Hf3Al5 (Pmmm)

Hf3Al5 was derived from Ti3Al5 (Pmmm) by replacing Ti by Hf.

How was it computed?
The geometry is from PBEsol (VASP, 450 eV cutoff) under symmetry constraints. Values from the machine-learned potential MACE-MPA-0 follow a separate relaxation.

Computing times, on virtual CPUs of a shared server
Method | k-points | Work | Runs | Total CPU time
PBEsol (VASP) | 10×9×5 | 5 cells of 8 atoms, relaxed | 29 | 47 min
r2SCAN (VASP) | 10×9×5 | 2 cells of 8 atoms, fixed geometry | 6 | 22 min
MACE-MPA-0 | n/a | 5 cells of 8 atoms, relaxed, some with phonons and elastic constants | 125 | 1.1 min
This crystal was computed as one of a series. A total includes any relaxation, mostly from another method's geometry, and further runs for band edges, spin states, other properties or references, whose cells and meshes can differ.

The density of states is a broadened average over interpolated bands, and can be 20% or more from the value at the Fermi level itself.

Where are the atoms?
Orthorhombic, Pmmm (No. 47), with a = 4.021 Å, b = 4.152 Å, c = 8.438 Å
Al 1a (0, 0, 0), 1c (0, 0, 1/2), 1h (1/2, 1/2, 1/2), 2s (1/2, 0, 0.243)
Hf 2r (0, 1/2, 0.269), 1f (1/2, 1/2, 0)

What does the calculation predict?
Property | PBEsol | MACE-MPA-0
Formation energy (eV/atom) | −0.404 | −0.390
Volume per atom (Å³) | 17.61 | 17.89
Bulk modulus (GPa) | n/a | 119
Density of states at E_F (states/eV per atom) | 0.48 | n/a

It has no band gap in PBEsol, and the states at the Fermi level are mainly Hf d.

What is known of its stability?
At 0 K, MACE-MPA-0 finds no imaginary vibration in a supercell of 32 atoms.